Relaxed structures: CdO

Films of CdO with (001) faces were cut to different thicknesses. Each has the bulk's composition, and bare surfaces. The in-plane lattice was held at the bulk's, and all atoms relaxed.

The (001) surface of CdO (Fm-3m), 7.0 Å film, relaxed in PBEsol (VASP):
6
Lattice="3.3284 0 0 0 3.3284 0 0 0 17.6864" pbc="T T F"
O 0 0 6.487
Cd 1.664 1.664 6.507
Cd 0 0 8.843
O 1.664 1.664 8.843
O 0 0 11.2
Cd 1.664 1.664 11.18

The (001) surface of CdO (Fm-3m), 11.7 Å film, relaxed in PBEsol (VASP):
10
Lattice="3.3284 0 0 0 3.3284 0 0 0 22.3729" pbc="T T F"
O 0 0 6.472
Cd 1.664 1.664 6.495
Cd 0 0 8.827
O 1.664 1.664 8.835
O 0 0 11.186
Cd 1.664 1.664 11.186
Cd 0 0 13.546
O 1.664 1.664 13.538
O 0 0 15.901
Cd 1.664 1.664 15.878

The (001) surface of CdO (Fm-3m), 14.1 Å film, relaxed in PBEsol (VASP):
12
Lattice="3.3284 0 0 0 3.3284 0 0 0 24.7161" pbc="T T F"
O 0 0 6.467
Cd 1.664 1.664 6.49
Cd 0 0 8.821
O 1.664 1.664 8.83
O 0 0 11.179
Cd 1.664 1.664 11.181
Cd 0 0 13.535
O 1.664 1.664 13.537
O 0 0 15.886
Cd 1.664 1.664 15.896
Cd 0 0 18.226
O 1.664 1.664 18.25
